Relaxed structures: CrIr2Pd

Films of CrIr2Pd with (11-20) faces were cut to different thicknesses. Each has the bulk's composition, and bare surfaces. The in-plane lattice was held at the bulk's, and all atoms relaxed.

The (11-20) surface of CrIr2Pd (R-3m), 4.0 Å film, relaxed in r2SCAN:
12
Lattice="8.9184 0.0029 0 -0.8111 4.5829 0 0 0 15.6753" pbc="T T F"
Pd 4.459 0.001 6.463
Ir 1.851 1.168 6.606
Ir 6.256 3.418 6.606
Cr -0.406 2.291 6.791
Cr 0 0 7.838
Ir 6.602 1.138 7.838
Pd 4.054 2.293 7.838
Ir 1.506 3.448 7.838
Cr -0.406 2.291 8.884
Ir 1.851 1.168 9.069
Ir 6.256 3.418 9.069
Pd 4.459 0.001 9.212

The (11-20) surface of CrIr2Pd (R-3m), 4.0 Å film, relaxed in PBEsol:
12
Lattice="8.8629 0 0 -0.8075 4.5628 0 0 0 15.6753" pbc="T T F"
Pd 4.431 0 6.477
Ir 1.848 1.161 6.604
Ir 6.208 3.402 6.604
Cr -0.404 2.281 6.778
Cr 0 0 7.838
Ir 6.559 1.134 7.838
Pd 4.028 2.281 7.838
Ir 1.497 3.429 7.838
Cr -0.404 2.281 8.897
Ir 1.848 1.161 9.071
Ir 6.208 3.402 9.071
Pd 4.431 0 9.198

The (11-20) surface of CrIr2Pd (R-3m), 5.4 Å film, relaxed in r2SCAN:
16
Lattice="8.9184 0.0029 0 -0.8111 4.5829 0 0 0 17.0129" pbc="T T F"
Pd 4.459 0.001 6.367
Ir 1.8 1.223 6.727
Ir 6.307 3.363 6.727
Cr -0.406 2.291 6.949
Ir 6.557 1.045 7.64
Ir 1.55 3.541 7.64
Cr 0 0 7.823
Pd 4.054 2.293 7.759
Cr -0.406 2.291 9.19
Pd 4.459 0.001 9.254
Ir 1.956 1.25 9.373
Ir 6.152 3.336 9.373
Cr 0 0 10.064
Ir 6.713 1.071 10.286
Ir 1.395 3.515 10.286
Pd 4.054 2.293 10.646

The (11-20) surface of CrIr2Pd (R-3m), 5.4 Å film, relaxed in PBEsol:
16
Lattice="8.8629 0 0 -0.8075 4.5628 0 0 0 17.0129" pbc="T T F"
Pd 4.431 0 6.409
Ir 1.803 1.203 6.721
Ir 6.252 3.36 6.721
Cr -0.404 2.281 6.922
Ir 6.514 1.059 7.66
Ir 1.541 3.503 7.66
Cr 0 0 7.821
Pd 4.028 2.281 7.767
Pd 4.431 0 9.246
Cr -0.404 2.281 9.191
Ir 1.945 1.222 9.353
Ir 6.11 3.341 9.353
Cr 0 0 10.091
Ir 6.656 1.078 10.292
Ir 1.4 3.484 10.292
Pd 4.028 2.281 10.604

The (11-20) surface of CrIr2Pd (R-3m), 6.7 Å film, relaxed in r2SCAN:
20
Lattice="8.9184 0.0029 0 -0.8111 4.5829 0 0 0 18.3506" pbc="T T F"
Pd 4.459 0.001 6.424
Ir 1.823 1.156 6.628
Ir 6.284 3.43 6.628
Cr -0.406 2.291 6.8
Pd 4.054 2.293 7.733
Cr 0 0 7.791
Ir 6.632 1.151 7.772
Ir 1.476 3.434 7.772
Pd 4.459 0.001 9.175
Ir 1.9 1.13 9.175
Cr -0.406 2.291 9.175
Ir 6.208 3.456 9.175
Cr 0 0 10.559
Ir 6.632 1.151 10.578
Pd 4.054 2.293 10.617
Ir 1.476 3.434 10.578
Cr -0.406 2.291 11.551
Ir 1.823 1.156 11.722
Ir 6.284 3.43 11.722
Pd 4.459 0.001 11.927

The (11-20) surface of CrIr2Pd (R-3m), 6.7 Å film, relaxed in PBEsol:
20
Lattice="8.8629 0 0 -0.8075 4.5628 0 0 0 18.3506" pbc="T T F"
Pd 4.431 0 6.453
Ir 1.827 1.146 6.635
Ir 6.228 3.417 6.635
Cr -0.404 2.281 6.794
Pd 4.028 2.281 7.748
Cr 0 0 7.8
Ir 6.581 1.151 7.783
Ir 1.474 3.412 7.783
Pd 4.431 0 9.175
Ir 1.896 1.121 9.175
Cr -0.404 2.281 9.175
Ir 6.16 3.441 9.175
Cr 0 0 10.55
Ir 6.581 1.151 10.567
Pd 4.028 2.281 10.602
Ir 1.474 3.412 10.567
Cr -0.404 2.281 11.557
Ir 1.827 1.146 11.715
Ir 6.228 3.417 11.715
Pd 4.431 0 11.898

The (11-20) surface of CrIr2Pd (R-3m), 8.0 Å film, relaxed in r2SCAN:
24
Lattice="8.9184 0.0029 0 -0.8111 4.5829 0 0 0 19.6882" pbc="T T F"
Pd 4.459 0.001 6.378
Ir 1.843 1.166 6.634
Ir 6.264 3.419 6.634
Cr -0.406 2.291 6.779
Cr 0 0 7.692
Pd 4.054 2.293 7.707
Ir 6.606 1.143 7.822
Ir 1.501 3.443 7.822
Cr -0.406 2.291 8.996
Pd 4.459 0.001 9.162
Ir 1.832 1.134 9.194
Ir 6.275 3.452 9.194
Ir 6.681 1.161 10.494
Pd 4.054 2.293 10.526
Ir 1.426 3.425 10.494
Cr 0 0 10.692
Ir 1.906 1.151 11.867
Ir 6.201 3.435 11.867
Pd 4.459 0.001 11.981
Cr -0.406 2.291 11.996
Cr 0 0 12.909
Ir 6.669 1.128 13.054
Ir 1.438 3.458 13.054
Pd 4.054 2.293 13.311

The (11-20) surface of CrIr2Pd (R-3m), 8.0 Å film, relaxed in PBEsol:
24
Lattice="8.8629 0 0 -0.8075 4.5628 0 0 0 19.6882" pbc="T T F"
Pd 4.431 0 6.414
Ir 1.841 1.158 6.643
Ir 6.214 3.405 6.643
Cr -0.404 2.281 6.789
Cr 0 0 7.721
Pd 4.028 2.281 7.727
Ir 6.56 1.14 7.83
Ir 1.496 3.423 7.83
Cr -0.404 2.281 9.032
Pd 4.431 0 9.17
Ir 1.84 1.129 9.198
Ir 6.215 3.434 9.198
Ir 6.619 1.153 10.491
Pd 4.028 2.281 10.518
Ir 1.436 3.41 10.491
Cr 0 0 10.656
Ir 1.899 1.141 11.859
Ir 6.156 3.421 11.859
Pd 4.431 0 11.961
Cr -0.404 2.281 11.967
Cr 0 0 12.899
Ir 6.618 1.123 13.045
Ir 1.438 3.439 13.045
Pd 4.028 2.281 13.274
